Relaxed structures: Ge4SSe2Te

The Se and Te atoms of Ge4SSe2Te were arranged in different patterns on the sites that they share. All patterns used one cell of 16 atoms with 6 of these sites, and the atoms and the lattice relaxed.

Ge4SSe2Te (Pm), Pm order with 44% unlike pairs, relaxed in r2SCAN+rVV10:
{"group": "Pm", "cell": {"a": 4.561, "b": 3.847, "c": 11.048, "beta": 90.28}, "sites": [["Ge", "1a", 0.6008, 0, 0.3701], ["Ge", "1a", 0.9286, 0, 0.8705], ["Ge", "1b", 0.1337, 0.5, 0.1285], ["Ge", "1b", 0.3741, 0.5, 0.6167], ["S", "1a", 0.4719, 0, 0.1589], ["Se", "1a", 0.0057, 0, 0.6436], ["Se", "1b", 0.9733, 0.5, 0.3504], ["Te", "1b", 0.5118, 0.5, 0.8613]]}

Ge4SSe2Te (Pm), Pm order with 44% unlike pairs, relaxed in rVV10:
{"group": "Pm", "cell": {"a": 4.579, "b": 3.972, "c": 11.292, "beta": 90.41}, "sites": [["Ge", "1a", 0.607, 0, 0.3678], ["Ge", "1a", 0.9217, 0, 0.8709], ["Ge", "1b", 0.1416, 0.5, 0.1301], ["Ge", "1b", 0.3645, 0.5, 0.6165], ["S", "1a", 0.4877, 0, 0.1561], ["Se", "1a", 0.9896, 0, 0.6429], ["Se", "1b", 0.9884, 0.5, 0.3536], ["Te", "1b", 0.4995, 0.5, 0.8621]]}

Ge4SSe2Te (Pm), Pm order with 67% unlike pairs, relaxed in r2SCAN+rVV10:
{"group": "Pm", "cell": {"a": 4.569, "b": 3.85, "c": 11.016, "beta": 90.54}, "sites": [["Ge", "1a", 0.6042, 0, 0.3607], ["Ge", "1a", 0.8792, 0, 0.8891], ["Ge", "1b", 0.1315, 0.5, 0.1188], ["Ge", "1b", 0.4223, 0.5, 0.6344], ["S", "1a", 0.4693, 0, 0.1491], ["Se", "1b", 0.5105, 0.5, 0.8624], ["Se", "1b", 0.9759, 0.5, 0.341], ["Te", "1a", 0.007, 0, 0.6446]]}

Ge4SSe2Te (Pm), Pm order with 67% unlike pairs, relaxed in rVV10:
{"group": "Pm", "cell": {"a": 4.579, "b": 3.977, "c": 11.245, "beta": 90.73}, "sites": [["Ge", "1a", 0.1406, 0, 0.1208], ["Ge", "1a", 0.4108, 0, 0.6328], ["Ge", "1b", 0.6134, 0.5, 0.3591], ["Ge", "1b", 0.8697, 0.5, 0.8896], ["S", "1b", 0.4862, 0.5, 0.1464], ["Se", "1a", 0.4944, 0, 0.8626], ["Se", "1a", 0.9951, 0, 0.3449], ["Te", "1b", 0.9899, 0.5, 0.6438]]}

Ge4SSe2Te (Cm), relaxed in r2SCAN+rVV10:
{"group": "Cm", "cell": {"a": 9.164, "b": 7.682, "c": 11.939, "beta": 112.27}, "sites": [["Ge", "2a", 0.1252, 0.5, 0.3808], ["Ge", "2a", 0.1265, 0, 0.371], ["Ge", "2a", 0.2576, 0, 0.8762], ["Ge", "2a", 0.2669, 0.5, 0.8837], ["Ge", "4b", 0.2649, 0.2402, 0.1226], ["Ge", "4b", 0.3614, 0.2619, 0.6358], ["S", "4b", 0.4143, 0.2494, 0.8483], ["Se", "2a", 0.0617, 0, 0.652], ["Se", "2a", 0.0867, 0, 0.1448], ["Se", "4b", 0.4288, 0.2539, 0.3485], ["Te", "2a", 0.0664, 0.5, 0.6438], ["Te", "2a", 0.0703, 0.5, 0.1374]]}

Ge4SSe2Te (Cm), relaxed in rVV10:
{"group": "Cm", "cell": {"a": 9.167, "b": 7.942, "c": 12.144, "beta": 111.74}, "sites": [["Ge", "2a", 0.1212, 0, 0.3714], ["Ge", "2a", 0.1224, 0.5, 0.3802], ["Ge", "2a", 0.2596, 0, 0.8729], ["Ge", "2a", 0.2714, 0.5, 0.8848], ["Ge", "4b", 0.2622, 0.2391, 0.1232], ["Ge", "4b", 0.3652, 0.2624, 0.6369], ["S", "4b", 0.423, 0.2503, 0.8503], ["Se", "2a", 0.0689, 0, 0.647], ["Se", "2a", 0.0771, 0, 0.1429], ["Se", "4b", 0.4213, 0.2526, 0.3504], ["Te", "2a", 0.0649, 0.5, 0.1357], ["Te", "2a", 0.0709, 0.5, 0.6432]]}

Ge4SSe2Te (Pm), Pm order with 22% unlike pairs, relaxed in r2SCAN+rVV10:
{"group": "Pm", "cell": {"a": 4.551, "b": 3.852, "c": 11.043, "beta": 90.55}, "sites": [["Ge", "1a", 0.1485, 0, 0.1127], ["Ge", "1a", 0.3818, 0, 0.6327], ["Ge", "1b", 0.5701, 0.5, 0.3571], ["Ge", "1b", 0.8915, 0.5, 0.8827], ["S", "1b", 0.4859, 0.5, 0.1433], ["Se", "1a", 0.5204, 0, 0.8582], ["Se", "1b", 0.0121, 0.5, 0.6579], ["Te", "1a", 0.9897, 0, 0.3554]]}

Ge4SSe2Te (Pm), Pm order with 22% unlike pairs, relaxed in rVV10:
{"group": "Pm", "cell": {"a": 4.554, "b": 3.979, "c": 11.306, "beta": 90.73}, "sites": [["Ge", "1a", 0.5796, 0, 0.3558], ["Ge", "1a", 0.8846, 0, 0.8809], ["Ge", "1b", 0.1589, 0.5, 0.1138], ["Ge", "1b", 0.3717, 0.5, 0.6339], ["S", "1a", 0.503, 0, 0.1419], ["Se", "1a", 0.9917, 0, 0.655], ["Se", "1b", 0.504, 0.5, 0.861], ["Te", "1b", 0.0066, 0.5, 0.3579]]}
